Relaxed structures: CaGeSeO6

Films of CaGeSeO6 with (11-20) faces were cut to different thicknesses. Each has the bulk's composition, and bare surfaces. The in-plane lattice was held at the bulk's, and all atoms relaxed.

CaGeSeO6 (P312), relaxed in r2SCAN+D3(BJ):
{"group": "P312", "cell": {"a": 4.861, "c": 5.045}, "sites": [["Ca", "1a", 0, 0, 0], ["Ge", "1d", "1/3", "2/3", 0.5], ["O", "6l", 0.3823, 0.013, 0.704], ["Se", "1f", "2/3", "1/3", 0.5]]}

The (11-20) surface of CaGeSeO6 (P312), 4.9 Å film, relaxed in HSE06:
18
Lattice="5.0942 0 0 0 8.4143 0 0 0 17.3707" pbc="T T F"
O 4.034 2.495 6.606
O 4.043 6.106 6.698
Ca 0.219 4.189 7.06
O 2.242 8.32 7.214
Ge 3.316 1.385 7.646
Se 3.249 7.036 7.766
O 1.66 2.478 7.937
O 1.811 5.926 7.909
O 4.472 8.344 7.985
O 0.622 4.137 9.386
O 3.434 6.685 9.434
O 3.283 1.719 9.462
Se 1.845 2.829 9.604
Ge 1.778 5.592 9.725
O 2.852 4.113 10.157
Ca 4.875 8.396 10.31
O 1.051 1.899 10.673
O 1.06 6.702 10.765

The (11-20) surface of CaGeSeO6 (P312), 4.9 Å film, relaxed in PBEsol:
18
Lattice="5.0629 0 0 0 8.458 0 0 0 17.3707" pbc="T T F"
O 3.995 2.533 6.6
O 4.042 6.136 6.656
Ca 0.202 4.209 7.092
O 2.206 8.365 7.192
Ge 3.287 1.397 7.639
Se 3.244 7.068 7.744
O 1.607 2.474 7.937
O 1.789 5.938 7.897
O 4.478 8.401 7.969
O 0.584 4.172 9.402
O 3.456 6.703 9.434
O 3.274 1.709 9.474
Se 1.819 2.839 9.627
Ge 1.775 5.626 9.731
O 2.857 4.136 10.179
Ca 4.861 8.438 10.279
O 1.021 1.907 10.715
O 1.068 6.762 10.771

The (11-20) surface of CaGeSeO6 (P312), 4.9 Å film, relaxed in r2SCAN:
18
Lattice="5.0803 0 0 0 8.4372 0 0 0 17.3707" pbc="T T F"
O 4 2.52 6.614
O 4.051 6.13 6.667
Ca 0.223 4.201 7.062
O 2.228 8.344 7.21
Ge 3.301 1.39 7.653
Se 3.258 7.052 7.751
O 1.621 2.462 7.944
O 1.806 5.926 7.896
O 4.484 8.381 7.977
O 0.596 4.162 9.394
O 3.459 6.68 9.427
O 3.274 1.707 9.475
Se 1.822 2.834 9.62
Ge 1.779 5.609 9.718
O 2.852 4.125 10.16
Ca 4.857 8.419 10.308
O 1.029 1.911 10.704
O 1.081 6.738 10.757

The (11-20) surface of CaGeSeO6 (P312), 4.9 Å film, relaxed in r2SCAN+D3(BJ):
18
Lattice="5.0454 0 0 0 8.4201 0 0 0 17.3707" pbc="T T F"
O 3.954 2.524 6.61
O 4.027 6.12 6.649
Ca 0.226 4.193 7.06
O 2.206 8.324 7.207
Ge 3.272 1.388 7.652
Se 3.241 7.037 7.743
O 1.792 5.91 7.896
O 1.589 2.445 7.956
O 4.462 8.368 7.971
O 0.584 4.158 9.4
O 3.456 6.655 9.415
O 3.254 1.7 9.475
Se 1.804 2.827 9.628
Ge 1.773 5.599 9.719
O 2.84 4.114 10.164
Ca 4.819 8.403 10.311
O 1.018 1.91 10.721
O 1.091 6.735 10.761

The (11-20) surface of CaGeSeO6 (P312), 7.3 Å film, relaxed in HSE06:
27
Lattice="5.0942 0 0 0 8.4143 0 0 0 19.8124" pbc="T T F"
O 3.969 2.581 6.539
O 3.744 6.004 6.506
O 4.341 8.332 7.45
O 1.998 8.359 7.412
Ge 3.206 1.429 7.499
Ca 0.064 4.169 7.489
Se 3.14 7.048 7.59
O 1.81 5.928 8.19
O 1.809 2.626 8.287
O 3.768 6.757 9.187
O 3.679 1.587 9.279
O 3.664 4.122 9.467
Ca 0 0.006 9.906
Se 2.547 2.779 9.906
Ge 2.547 5.548 9.906
O 1.431 4.122 10.345
O 1.415 1.587 10.534
O 1.327 6.757 10.626
O 3.285 2.626 11.526
O 3.284 5.928 11.622
Se 1.954 7.048 12.223
Ge 1.888 1.429 12.314
Ca 5.031 4.169 12.323
O 0.753 8.332 12.363
O 3.096 8.359 12.401
O 1.125 2.581 13.274
O 1.351 6.004 13.307

The (11-20) surface of CaGeSeO6 (P312), 7.3 Å film, relaxed in PBEsol:
27
Lattice="5.0629 0 0 0 8.458 0 0 0 19.8124" pbc="T T F"
O 3.987 2.616 6.54
O 3.752 6.018 6.485
O 1.971 8.413 7.388
O 4.357 8.381 7.438
Ge 3.204 1.443 7.48
Ca 0.071 4.195 7.535
Se 3.137 7.081 7.568
O 1.777 5.951 8.18
O 1.783 2.639 8.266
O 3.775 6.78 9.19
O 3.679 1.586 9.275
O 3.672 4.149 9.478
Se 2.531 2.788 9.906
Ge 2.531 5.58 9.906
Ca 0 8.456 9.906
O 1.391 4.149 10.335
O 1.384 1.586 10.537
O 1.288 6.78 10.622
O 3.279 2.639 11.547
O 3.286 5.951 11.632
Se 1.926 7.081 12.245
Ge 1.859 1.443 12.333
Ca 4.992 4.195 12.278
O 0.706 8.381 12.374
O 3.092 8.413 12.425
O 1.076 2.616 13.273
O 1.311 6.018 13.327

The (11-20) surface of CaGeSeO6 (P312), 7.3 Å film, relaxed in r2SCAN:
27
Lattice="5.0803 0 0 0 8.4372 0 0 0 19.8124" pbc="T T F"
O 3.95 2.601 6.538
O 3.7 6.006 6.488
O 1.949 8.395 7.449
O 4.315 8.358 7.404
Ge 3.182 1.438 7.487
Ca 0.06 4.189 7.508
Se 3.109 7.066 7.574
O 1.766 5.934 8.201
O 1.779 2.631 8.281
O 3.763 6.767 9.175
O 3.677 1.584 9.266
O 3.664 4.138 9.458
Se 2.54 2.782 9.906
Ge 2.54 5.563 9.906
Ca 0 8.434 9.906
O 1.416 4.138 10.354
O 1.404 1.584 10.546
O 1.317 6.767 10.637
O 3.301 2.631 11.531
O 3.314 5.934 11.612
Se 1.971 7.066 12.239
Ge 1.898 1.438 12.325
Ca 5.021 4.189 12.305
O 0.765 8.358 12.408
O 3.132 8.395 12.363
O 1.13 2.601 13.275
O 1.38 6.006 13.324

The (11-20) surface of CaGeSeO6 (P312), 7.3 Å film, relaxed in r2SCAN+D3(BJ):
27
Lattice="5.0454 0 0 0 8.4201 0 0 0 19.8124" pbc="T T F"
O 3.887 2.602 6.526
O 3.626 5.986 6.477
O 4.254 8.34 7.366
Ge 3.132 1.437 7.483
Ca 0.043 4.184 7.494
O 1.892 8.381 7.488
Se 3.056 7.052 7.569
O 1.722 5.92 8.215
O 1.74 2.625 8.292
O 3.735 6.755 9.158
O 3.651 1.579 9.253
O 3.638 4.129 9.44
Se 2.523 2.776 9.906
Ge 2.523 5.551 9.906
Ca 0 8.414 9.906
O 1.407 4.129 10.372
O 1.394 1.579 10.56
O 1.31 6.755 10.654
O 3.305 2.625 11.52
O 3.323 5.92 11.597
Se 1.99 7.052 12.243
Ge 1.913 1.437 12.33
Ca 5.003 4.184 12.319
O 3.153 8.381 12.324
O 0.791 8.34 12.447
O 1.158 2.602 13.286
O 1.419 5.986 13.336

The (11-20) surface of CaGeSeO6 (P312), 9.8 Å film, relaxed in HSE06:
36
Lattice="5.0942 0 0 0 8.4143 0 0 0 22.2541" pbc="T T F"
O 3.9 2.61 6.516
O 3.575 5.97 6.501
O 4.289 8.321 7.312
Ge 3.194 1.442 7.5
Ca 0.023 4.157 7.516
O 1.966 8.389 7.533
Se 3.101 7.048 7.613
O 1.742 2.524 8.336
O 1.726 6.032 8.304
O 3.835 6.754 9.142
O 3.763 1.608 9.234
O 3.605 4.14 9.319
Ca 0.347 8.411 9.516
Se 2.579 2.791 9.892
Ge 2.55 5.571 9.945
O 1.468 4.109 10.368
O 1.603 1.531 10.679
O 1.62 6.941 10.802
O 3.474 2.734 11.452
O 3.491 5.738 11.575
O 3.626 8.316 11.886
Ge 2.544 1.364 12.309
Se 2.516 6.998 12.362
Ca 4.747 4.203 12.738
O 1.49 8.348 12.935
O 1.331 5.816 13.02
O 1.259 2.546 13.112
O 3.352 6.732 13.918
O 3.368 1.825 13.95
Se 1.993 2.841 14.641
O 3.128 4.181 14.721
Ca 5.071 8.364 14.738
Ge 1.9 5.649 14.754
O 0.805 4.113 14.942
O 1.194 6.817 15.738
O 1.519 1.763 15.753

The (11-20) surface of CaGeSeO6 (P312), 9.8 Å film, relaxed in PBEsol:
36
Lattice="5.0629 0 0 0 8.458 0 0 0 22.2541" pbc="T T F"
O 3.955 2.648 6.517
O 3.624 5.972 6.487
O 4.339 8.368 7.276
Ge 3.226 1.458 7.478
O 1.978 8.445 7.491
Ca 0.079 4.176 7.562
Se 3.134 7.08 7.585
O 1.735 2.517 8.304
O 1.714 6.074 8.283
O 3.861 6.795 9.149
O 3.787 1.6 9.234
O 3.624 4.169 9.31
Ca 0.414 8.455 9.44
Se 2.577 2.801 9.885
Ge 2.548 5.603 9.933
O 1.434 4.136 10.329
O 1.579 1.529 10.676
O 1.594 6.983 10.782
O 3.469 2.754 11.472
O 3.484 5.758 11.578
O 3.629 8.365 11.925
Ge 2.515 1.374 12.321
Se 2.486 7.03 12.369
Ca 4.649 4.226 12.814
O 1.439 8.398 12.944
O 1.276 5.829 13.02
O 1.202 2.566 13.105
O 3.349 1.845 13.971
O 3.328 6.746 13.95
Se 1.929 2.851 14.669
Ca 4.984 8.405 14.692
O 3.085 4.216 14.763
Ge 1.837 5.687 14.776
O 0.724 4.139 14.978
O 1.108 6.877 15.737
O 1.439 1.743 15.767

The (11-20) surface of CaGeSeO6 (P312), 9.8 Å film, relaxed in r2SCAN:
36
Lattice="5.0803 0 0 0 8.4372 0 0 0 22.2541" pbc="T T F"
O 3.891 2.632 6.521
O 3.566 5.971 6.49
O 4.285 8.349 7.286
Ge 3.181 1.45 7.491
Ca 0.036 4.175 7.537
O 1.942 8.422 7.529
Se 3.091 7.065 7.596
O 1.706 2.52 8.33
O 1.689 6.046 8.3
O 3.828 6.767 9.138
O 3.752 1.603 9.23
O 3.587 4.156 9.307
Ca 0.351 8.433 9.497
Se 2.558 2.795 9.894
Ge 2.531 5.586 9.937
O 1.433 4.128 10.372
O 1.583 1.527 10.695
O 1.607 6.965 10.794
O 3.474 2.746 11.46
O 3.497 5.746 11.559
O 3.647 8.346 11.882
Ge 2.549 1.368 12.317
Se 2.523 7.014 12.36
Ca 4.729 4.214 12.757
O 1.493 8.375 12.947
O 1.328 5.822 13.024
O 1.252 2.548 13.116
O 3.374 6.738 13.924
O 3.391 1.827 13.954
Se 1.989 2.847 14.659
O 3.138 4.203 14.725
Ca 5.044 8.394 14.717
Ge 1.899 5.669 14.763
O 0.795 4.13 14.968
O 1.19 6.851 15.733
O 1.514 1.752 15.764

The (11-20) surface of CaGeSeO6 (P312), 9.8 Å film, relaxed in r2SCAN+D3(BJ):
36
Lattice="5.0454 0 0 0 8.4201 0 0 0 22.2541" pbc="T T F"
O 3.815 2.633 6.52
O 3.493 5.957 6.484
O 4.221 8.332 7.279
Ge 3.121 1.447 7.494
Ca 0.006 4.175 7.527
O 1.882 8.406 7.548
Se 3.031 7.051 7.595
O 1.648 2.518 8.348
O 1.636 6.028 8.31
O 3.781 6.746 9.128
O 3.7 1.597 9.228
O 3.536 4.145 9.3
Ca 0.308 8.414 9.535
Se 2.515 2.789 9.901
Ge 2.492 5.574 9.938
O 1.4 4.122 10.403
O 1.554 1.524 10.713
O 1.588 6.953 10.804
O 3.457 2.743 11.45
O 3.492 5.734 11.541
O 3.645 8.332 11.851
Ge 2.553 1.364 12.316
Se 2.531 6.999 12.353
Ca 4.737 4.204 12.719
O 1.346 5.808 13.026
O 1.509 8.355 12.954
O 1.264 2.536 13.126
O 3.41 1.818 13.944
O 3.397 6.728 13.906
Se 2.014 2.841 14.659
O 3.164 4.196 14.706
Ca 5.039 8.385 14.727
Ge 1.924 5.657 14.76
O 0.824 4.122 14.975
O 1.231 6.843 15.734
O 1.552 1.747 15.77
